Relaxed structures: CoAl2SO8

Biaxial strain was applied to CoAl2SO8 in the (001) plane. Positive strain is tensile. Indices refer to the conventional cell of the ordered crystal (Cmmm). The atoms and the rest of the lattice relaxed, so that the only stress is the imposed one.

CoAl2SO8 (Cmmm), spin-polarized, relaxed in PBEsol (GPAW):
{"group": "Cmmm", "cell": {"a": 5.927, "b": 6.238, "c": 5.538}, "sites": [["Al", "4l", 0, 0.5, 0.2522], ["Co", "2a", 0, 0, 0], ["O", "4g", 0.1968, 0.5, 0], ["O", "4h", 0.2118, 0.5, 0.5], ["O", "8n", 0, 0.1799, 0.2762], ["S", "2d", 0, 0, 0.5]]}

CoAl2SO8 (Cmmm), -1.6% biaxial strain in the (001) plane, spin-polarized, relaxed in HSE06 (VASP):
{"group": "Cmmm", "cell": {"a": 5.77, "b": 6.13, "c": 5.52}, "sites": [["Al", "4l", 0, 0.5, 0.2527], ["Co", "2a", 0, 0, 0], ["O", "4g", 0.1972, 0.5, 0], ["O", "4h", 0.2138, 0.5, 0.5], ["O", "8n", 0, 0.1803, 0.2779], ["S", "2d", 0, 0, 0.5]]}

CoAl2SO8 (Cmmm), -1.6% biaxial strain in the (001) plane, spin-polarized, relaxed in PBEsol (GPAW):
{"group": "Cmmm", "cell": {"a": 5.832, "b": 6.138, "c": 5.582}, "sites": [["Al", "4l", 0, 0.5, 0.2522], ["Co", "2a", 0, 0, 0], ["O", "4g", 0.1963, 0.5, 0], ["O", "4h", 0.2124, 0.5, 0.5], ["O", "8n", 0, 0.1818, 0.2759], ["S", "2d", 0, 0, 0.5]]}

CoAl2SO8 (Cmmm), -1.6% biaxial strain in the (001) plane, spin-polarized, relaxed in r2SCAN (VASP):
{"group": "Cmmm", "cell": {"a": 5.799, "b": 6.105, "c": 5.563}, "sites": [["Al", "4l", 0, 0.5, 0.2526], ["Co", "2a", 0, 0, 0], ["O", "4g", 0.1961, 0.5, 0], ["O", "4h", 0.2125, 0.5, 0.5], ["O", "8n", 0, 0.1826, 0.277], ["S", "2d", 0, 0, 0.5]]}

CoAl2SO8 (Cmmm), -0.8% biaxial strain in the (001) plane, spin-polarized, relaxed in HSE06 (VASP):
{"group": "Cmmm", "cell": {"a": 5.817, "b": 6.18, "c": 5.5}, "sites": [["Al", "4l", 0, 0.5, 0.2527], ["Co", "2a", 0, 0, 0], ["O", "4g", 0.1975, 0.5, 0], ["O", "4h", 0.2136, 0.5, 0.5], ["O", "8n", 0, 0.1793, 0.278], ["S", "2d", 0, 0, 0.5]]}

CoAl2SO8 (Cmmm), -0.8% biaxial strain in the (001) plane, spin-polarized, relaxed in PBEsol (GPAW):
{"group": "Cmmm", "cell": {"a": 5.88, "b": 6.188, "c": 5.559}, "sites": [["Al", "4l", 0, 0.5, 0.2522], ["Co", "2a", 0, 0, 0], ["O", "4g", 0.1966, 0.5, 0], ["O", "4h", 0.2122, 0.5, 0.5], ["O", "8n", 0, 0.1809, 0.276], ["S", "2d", 0, 0, 0.5]]}

CoAl2SO8 (Cmmm), -0.8% biaxial strain in the (001) plane, spin-polarized, relaxed in r2SCAN (VASP):
{"group": "Cmmm", "cell": {"a": 5.846, "b": 6.154, "c": 5.541}, "sites": [["Al", "4l", 0, 0.5, 0.2527], ["Co", "2a", 0, 0, 0], ["O", "4g", 0.1963, 0.5, 0], ["O", "4h", 0.2122, 0.5, 0.5], ["O", "8n", 0, 0.1817, 0.2771], ["S", "2d", 0, 0, 0.5]]}

CoAl2SO8 (Cmmm), +0.8% biaxial strain in the (001) plane, spin-polarized, relaxed in HSE06 (VASP):
{"group": "Cmmm", "cell": {"a": 5.911, "b": 6.28, "c": 5.463}, "sites": [["Al", "4l", 0, 0.5, 0.2527], ["Co", "2a", 0, 0, 0], ["O", "4g", 0.1978, 0.5, 0], ["O", "4h", 0.2128, 0.5, 0.5], ["O", "8n", 0, 0.1771, 0.2783], ["S", "2d", 0, 0, 0.5]]}

CoAl2SO8 (Cmmm), +0.8% biaxial strain in the (001) plane, spin-polarized, relaxed in PBEsol (GPAW):
{"group": "Cmmm", "cell": {"a": 5.975, "b": 6.288, "c": 5.518}, "sites": [["Al", "4l", 0, 0.5, 0.2521], ["Co", "2a", 0, 0, 0], ["O", "4g", 0.197, 0.5, 0], ["O", "4h", 0.2113, 0.5, 0.5], ["O", "8n", 0, 0.1789, 0.2763], ["S", "2d", 0, 0, 0.5]]}

CoAl2SO8 (Cmmm), +0.8% biaxial strain in the (001) plane, spin-polarized, relaxed in r2SCAN (VASP):
{"group": "Cmmm", "cell": {"a": 5.94, "b": 6.254, "c": 5.502}, "sites": [["Al", "4l", 0, 0.5, 0.2527], ["Co", "2a", 0, 0, 0], ["O", "4g", 0.1966, 0.5, 0], ["O", "4h", 0.2113, 0.5, 0.5], ["O", "8n", 0, 0.1797, 0.2774], ["S", "2d", 0, 0, 0.5]]}

CoAl2SO8 (Cmmm), +1.6% biaxial strain in the (001) plane, spin-polarized, relaxed in HSE06 (VASP):
{"group": "Cmmm", "cell": {"a": 5.958, "b": 6.33, "c": 5.446}, "sites": [["Al", "4l", 0, 0.5, 0.2527], ["Co", "2a", 0, 0, 0], ["O", "4g", 0.1978, 0.5, 0], ["O", "4h", 0.2123, 0.5, 0.5], ["O", "8n", 0, 0.1759, 0.2785], ["S", "2d", 0, 0, 0.5]]}

CoAl2SO8 (Cmmm), +1.6% biaxial strain in the (001) plane, spin-polarized, relaxed in PBEsol (GPAW):
{"group": "Cmmm", "cell": {"a": 6.022, "b": 6.338, "c": 5.499}, "sites": [["Al", "4l", 0, 0.5, 0.2521], ["Co", "2a", 0, 0, 0], ["O", "4g", 0.197, 0.5, 0], ["O", "4h", 0.2106, 0.5, 0.5], ["O", "8n", 0, 0.1778, 0.2765], ["S", "2d", 0, 0, 0.5]]}

CoAl2SO8 (Cmmm), +1.6% biaxial strain in the (001) plane, spin-polarized, relaxed in r2SCAN (VASP):
{"group": "Cmmm", "cell": {"a": 5.987, "b": 6.303, "c": 5.485}, "sites": [["Al", "4l", 0, 0.5, 0.2527], ["Co", "2a", 0, 0, 0], ["O", "4g", 0.1966, 0.5, 0], ["O", "4h", 0.2106, 0.5, 0.5], ["O", "8n", 0, 0.1785, 0.2776], ["S", "2d", 0, 0, 0.5]]}

CoAl2SO8 (Cmmm), +1.6% biaxial strain in the (001) plane, other dimensions held, spin-polarized, relaxed in HSE06 (VASP):
{"group": "Cmmm", "cell": {"a": 5.958, "b": 6.33, "c": 5.479}, "sites": [["Al", "4l", 0, 0.5, 0.2528], ["Co", "2a", 0, 0, 0], ["O", "4g", 0.1976, 0.5, 0], ["O", "4h", 0.2122, 0.5, 0.5], ["O", "8n", 0, 0.1758, 0.2788], ["S", "2d", 0, 0, 0.5]]}

CoAl2SO8 (Cmmm), +1.6% biaxial strain in the (001) plane, other dimensions held, spin-polarized, relaxed in PBEsol (GPAW):
{"group": "Cmmm", "cell": {"a": 6.022, "b": 6.338, "c": 5.538}, "sites": [["Al", "4l", 0, 0.5, 0.2521], ["Co", "2a", 0, 0, 0], ["O", "4g", 0.1968, 0.5, 0], ["O", "4h", 0.2105, 0.5, 0.5], ["O", "8n", 0, 0.1776, 0.2768], ["S", "2d", 0, 0, 0.5]]}

CoAl2SO8 (Cmmm), +1.6% biaxial strain in the (001) plane, other dimensions held, spin-polarized, relaxed in r2SCAN (VASP):
{"group": "Cmmm", "cell": {"a": 5.987, "b": 6.303, "c": 5.521}, "sites": [["Al", "4l", 0, 0.5, 0.2527], ["Co", "2a", 0, 0, 0], ["O", "4g", 0.1964, 0.5, 0], ["O", "4h", 0.2105, 0.5, 0.5], ["O", "8n", 0, 0.1785, 0.2778], ["S", "2d", 0, 0, 0.5]]}
